Crystal record: La2Ag2ZnCd (P-3m1)

This crystal was modelled from LaPdZn (P63/mmc) by making a 2 + 2 superlattice of Zn and Cd (0001) planes, then replacing Pd by Ag.

How was it computed?
Our DFT code relaxed the cell in r2SCAN, with our DFT code's soft PAW datasets, plane waves to 500 eV, Gaussian smearing of 0.1 eV. That geometry also served for the hybrid HSE06 (our DFT code). A copy was also relaxed with PBEsol (our DFT code).

Computing times, on virtual CPUs of a shared Intel Xeon server
Method | k-points | One run
r2SCAN (our DFT code) | 8×8×2 | 2.9 min on 1 CPU
r2SCAN (VASP) | 8×8×2 | not given
PBEsol (our DFT code) | 8×8×2 | 82 s on 1 CPU
mBEEF (VASP) | 8×8×2 | not given
r2SCAN+rVV10 (our DFT code) | 8×8×2 | 94 s on 1 CPU
HSE06 (our DFT code) | 8×8×2 | 2.4 min on 8 CPUs
One run is the wall time to compute the 12-atom cell from scratch, at fixed geometry with those k-points, plus any analysis of its bands, orbitals and charges, which differs between methods.

HSE06 tends to make a metal's bands too wide and its moments too large, so a GGA is often nearer to measurement. The density of states is a broadened average over interpolated bands, and can be 20% or more from the value at the Fermi level itself.

What does the calculation predict?
Property | Method and value
Formation energy (eV/atom) | r2SCAN gives −0.342, PBEsol gives −0.320
Volume per atom (Å³) | r2SCAN gives 24.55, PBEsol gives 23.27
Density of states within 0.4 eV of E_F (states/eV per atom) | r2SCAN gives 0.71, HSE06 gives 0.60, PBEsol gives 0.73
Highest phonon at Γ (cm⁻¹) | PBEsol gives 158

It has no band gap in r2SCAN. It has none in HSE06 either.

What is known of its stability?
At 0 K, PBEsol finds no imaginary vibration at the zone centre, though the machine-learned potential MACE-MPA-0 finds it unstable, with imaginary vibration in a supercell of 48 atoms (down to 27i cm⁻¹).

Where are the atoms?
The crystal is trigonal (P-3m1). Its primitive cell in fractional coordinates:
a, b, c = 4.847, 4.847, 14.475 Å; α, β, γ = 90°, 90°, 120°
Cd 0.3333 0.6667 0.3708
Cd 0.6667 0.3333 0.6292
Zn 0.3333 0.6667 0.8792
Zn 0.6667 0.3333 0.1208
Ag 0.3333 0.6667 0.121
Ag 0.3333 0.6667 0.6288
Ag 0.6667 0.3333 0.3712
Ag 0.6667 0.3333 0.879
La 0 0 0
La 0 0 0.5
La 0 0 0.2417
La 0 0 0.7583